Crystal record: In2Al2Te3S3 (Cm)

This crystal was built from InAlS3 (C2/m) by replacing 50% of the S by Te in an ordered pattern.

Method
The DFT code relaxed the cell in r2SCAN+D3(BJ), with the DFT code's soft PAW datasets, plane waves to 500 eV, Gaussian smearing of 0.1 eV. A copy was also relaxed with the hybrid HSE06+D3(BJ) and rVV10.

Computing times, on virtual CPUs of a shared AMD EPYC server
Method | k-points | One run
r2SCAN+D3(BJ) | 8×8×3 | 2.9 min on 1 CPU
rVV10 | 8×8×3 | 1.8 min on 1 CPU
r2SCAN+rVV10 | 8×8×3 | 67 s on 6 CPUs
DD-RSH-CAM | 5×5×2 | 89 s on 2 CPUs
HSE06+D3(BJ) | 4×4×2 | 66 s on 2 CPUs
One run is the wall time to compute the 10-atom cell from scratch, at fixed geometry with those k-points, plus any analysis of its bands, orbitals and charges, which differs between methods. One run of DD-RSH-CAM leaves out the run for its permittivity. Semilocal runs correct the energies, forces and stresses of HSE06+D3(BJ) for a coarse k-mesh, and a single run's time leaves them out.

Spin-orbit coupling is left out of the properties listed below, though the crystal holds Te. The formation energy's elemental references include the S8 molecule. HSE06+D3(BJ): In tests on layered crystals, this functional made a layer's own lattice about 1% too small, and put the layers about 3% too close. The HSE06+D3(BJ) k-mesh is coarse, which can put its gap about 0.05 eV off.

Structure
The crystal is monoclinic (Cm). Its primitive cell in POSCAR format:
In2Al2Te3S3
1.0
6.8713 -1.9576 -0.3169
6.8713 1.9576 -0.3169
-1.2003 0 10.4161
Al S Te In
2 3 3 2
Direct
0.3959 0.3959 0.2138
0.6032 0.6032 0.8173
0.1626 0.1626 0.9002
0.8392 0.8392 0.1254
0.351 0.351 0.421
0.6425 0.6425 0.5712
0.4099 0.4099 0.795
0.5848 0.5848 0.1859
0.1591 0.1591 0.3654
0.8519 0.8519 0.6048

Properties
Property | Method and value
Band gap (eV) | r2SCAN+D3(BJ) gives 0.64, HSE06+D3(BJ) gives 0.97, rVV10 gives 0.23
Formation energy (eV/atom) | r2SCAN+D3(BJ) gives −0.653, HSE06+D3(BJ) gives −0.613, rVV10 gives −0.540
Volume per atom (Å³) | r2SCAN+D3(BJ) gives 27.87, HSE06+D3(BJ) gives 26.24, rVV10 gives 28.65
Harmonic-mean electron mass (m_e) | r2SCAN+D3(BJ) gives 0.606, HSE06+D3(BJ) gives 0.533

In r2SCAN+D3(BJ) the gap is indirect; the valence edge is mainly Te p; the conduction edge is mainly In s and Te p.

Stability
At 0 K, r2SCAN+D3(BJ) finds no imaginary vibration at the zone centre, though HSE06+D3(BJ) finds it unstable against strain.